Crystal record: MnFePdNi5 (Pmm2)

MnFePdNi5 was built from MnFeCoNi5 (Pmm2; itself made from Ni3Fe by substitution) by replacing Co by Pd.

The geometry is from PBEsol (Quantum ESPRESSO, 45 Ry cutoff) under symmetry constraints. Values from the machine-learned potential PET-OMat-S follow a separate relaxation.

Computing times, on virtual CPUs of a shared server
Method | k-points | One run
PBEsol (Quantum ESPRESSO) | 10×11×5 | 4.8 min on 16 CPUs
PET-OMat-S | n/a | under 1 s on 1 CPU
One run is the wall time to compute the 8-atom cell from scratch, at fixed geometry with those k-points, plus any analysis of its bands, orbitals and charges, which differs between methods.

The density of states is a broadened average over interpolated bands, and can be 20% or more from the value at the Fermi level itself. The formation energy's elemental references include antiferromagnetic fcc Mn. The spins were started parallel, and another order may lie lower.

data_MnFePdNi5
_symmetry_space_group_name_H-M 'Pmm2'
_symmetry_Int_Tables_number 25
_cell_length_a 3.558
_cell_length_b 3.575
_cell_length_c 7.13
_cell_angle_alpha 90
_cell_angle_beta 90
_cell_angle_gamma 90
loop_
_atom_site_label
_atom_site_fract_x
_atom_site_fract_y
_atom_site_fract_z
Mn1 0 0 0.4901
Fe1 0 0 0.0108
Pd1 0 0.5 0.7524
Ni1 0.5 0 0.7553
Ni2 0.5 0.5 0.0091
Ni3 0 0.5 0.2458
Ni4 0.5 0 0.2458
Ni5 0.5 0.5 0.4907

At 0 K, PET-OMat-S finds no imaginary vibration in a supercell of 32 atoms.

Formation energy (eV/atom): PBEsol gives −0.083, PET-OMat-S gives −0.100
Spin moment per atom (μB): PBEsol gives 1.22
Volume per atom (Å³): PBEsol gives 11.34, PET-OMat-S gives 11.81
Bulk modulus (GPa): PET-OMat-S gives 165
Density of states at E_F (states/eV per atom): PBEsol gives 0.72

It has no band gap in PBEsol, and the states at the Fermi level are mainly Ni d.